Computed properties of HfZrGe2O8 (C2/m)

This crystal was derived from HfZrTi2O8 (C2/m; itself made from TiO2 by substitution) by replacing Ti by Ge.

The geometry is from PBE (VASP, 520 eV cutoff) under symmetry constraints. Values from the machine-learned potential MACE-MPA-0 follow a separate relaxation.

Computing times, on virtual CPUs of a shared server
Method | k-points | One run
PBE (VASP) | 6×6×7 | 3.3 min on 4 CPUs
MACE-MPA-0 | n/a | under 1 s on 1 CPU
One run is the wall time to compute the 12-atom cell from scratch, at fixed geometry with those k-points, plus any analysis of its bands, orbitals and charges, which differs between methods.

{"space_group": "C2/m (No. 12)", "abc_angstrom": [9.407, 6.163, 4.706], "angles": [90, 91.23, 90], "sites": [["O", "4i", 0.3423, 0, 0.3186], ["O", "8j", 0.1046, 0.2479, 0.2086], ["O", "4i", 0.1577, 0, 0.6864], ["Ge", "4f", 0.25, 0.25, 0.5], ["Zr", "2b", 0, 0.5, 0], ["Hf", "2a", 0, 0, 0]]}

Hf has 6 O at 2.06 to 2.11 Å; Zr has 6 O at 2.07 to 2.13 Å; Ge has 6 O at 1.92 to 1.98 Å.

At 0 K, MACE-MPA-0 finds a vibration that is very soft or unstable.

Band gap (eV): PBE gives 1.40
Formation energy (eV/atom): PBE gives −2.478, MACE-MPA-0 gives −2.616
Volume per atom (Å³): PBE gives 11.37, MACE-MPA-0 gives 11.37
Bulk modulus (GPa): MACE-MPA-0 gives 195
Harmonic-mean electron mass (m_e): PBE gives 0.341
Harmonic-mean hole mass (m_e): PBE gives 1.73

In PBE the gap is direct; the valence edge is mainly O p.